Relaxed structures: AuGa

Films of AuGa with (100) faces were cut to different thicknesses. Each has the bulk's composition, and bare surfaces. The in-plane lattice was held at the bulk's, and all atoms relaxed.

The (100) surface of AuGa (Pnma), 6.2 Å film, relaxed in PBE (VASP):
8
Lattice="3.7132 0 0 0 6.4421 0 0 0 18.3129" pbc="T T F"
Ga 2.785 3.689 6.621
Au 2.785 1.167 7.597
Au 0.928 5.329 7.561
Ga 0.928 2.7 8.69
Ga 2.785 5.921 9.623
Au 0.928 4.388 10.716
Au 2.785 2.108 10.752
Ga 0.928 0.468 11.692

The (100) surface of AuGa (Pnma), 9.3 Å film, relaxed in PBE (VASP):
12
Lattice="3.7132 0 0 0 6.4421 0 0 0 21.4041" pbc="T T F"
Ga 2.785 3.789 6.624
Au 0.928 5.406 7.541
Au 2.785 1.228 7.563
Ga 0.928 2.693 8.653
Ga 2.785 5.96 9.593
Au 2.785 2.033 10.728
Au 0.928 4.409 10.676
Ga 0.928 0.482 11.812
Ga 2.785 3.749 12.751
Au 0.928 5.214 13.841
Au 2.785 1.036 13.863
Ga 0.928 2.653 14.78

The (100) surface of AuGa (Pnma), 12.4 Å film, relaxed in PBE (VASP):
16
Lattice="3.7132 0 0 0 6.4421 0 0 0 24.4953" pbc="T T F"
Ga 2.785 3.733 6.533
Au 0.928 5.366 7.493
Au 2.785 1.217 7.597
Ga 0.928 2.748 8.659
Ga 2.785 5.869 9.536
Au 2.785 2.001 10.648
Au 0.928 4.382 10.789
Ga 0.928 0.452 11.741
Ga 2.785 3.673 12.755
Au 2.785 1.161 13.706
Au 0.928 5.222 13.848
Ga 0.928 2.648 14.959
Ga 2.785 5.97 15.837
Au 0.928 4.439 16.898
Au 2.785 2.145 17.002
Ga 0.928 0.512 17.963

The (100) surface of AuGa (Pnma), 15.5 Å film, relaxed in PBE (VASP):
20
Lattice="3.7132 0 0 0 6.4421 0 0 0 27.5865" pbc="T T F"
Ga 2.785 3.741 6.612
Au 0.928 5.373 7.496
Au 2.785 1.219 7.597
Ga 0.928 2.731 8.662
Ga 2.785 5.911 9.541
Au 2.785 2.018 10.693
Au 0.928 4.405 10.735
Ga 0.928 0.458 11.758
Ga 2.785 3.734 12.725
Au 2.785 1.183 13.711
Au 0.928 5.259 13.876
Ga 0.928 2.708 14.861
Ga 2.785 5.984 15.828
Au 2.785 2.037 16.852
Au 0.928 4.424 16.893
Ga 0.928 0.531 18.045
Ga 2.785 3.711 18.924
Au 0.928 5.223 19.989
Au 2.785 1.069 20.09
Ga 0.928 2.701 20.975
